Computed properties of In4P2NSb (Pmm2)

In4P2NSb was built from In4P2AsSb (Pmm2; itself made from InAs by substitution) by replacing As by N.

The geometry is from PBE (VASP, 520 eV cutoff) under symmetry constraints.

Computing times, on virtual CPUs of a shared server
Method | k-points | One run
PBE (VASP) | 9×9×3 | 6.5 min on 1 CPU
One run is the wall time to compute the 8-atom cell from scratch, at fixed geometry with those k-points, plus any analysis of its bands, orbitals and charges, which differs between methods.

The density of states is a broadened average over interpolated bands, and can be 20% or more from the value at the Fermi level itself. The formation energy's elemental references include orthorhombic P.

{"space_group": "Pmm2 (No. 25)", "abc_angstrom": [4.091, 4.198, 11.933], "angles": [90, 90, 90], "sites": [["P", "1a", 0, 0, 0.9788], ["P", "1d", 0.5, 0.5, 0.2331], ["N", "1d", 0.5, 0.5, 0.7657], ["In", "1b", 0, 0.5, 0.8545], ["In", "1c", 0.5, 0, 0.682], ["In", "1b", 0, 0.5, 0.3626], ["In", "1c", 0.5, 0, 0.1071], ["Sb", "1a", 0, 0, 0.5162]]}

In PBE it is unstable against its elements.

Property | PBE
Formation energy (eV/atom) | 0.037
Volume per atom (Å³) | 25.62
Density of states at E_F (states/eV per atom) | 0.22

It has no band gap in PBE.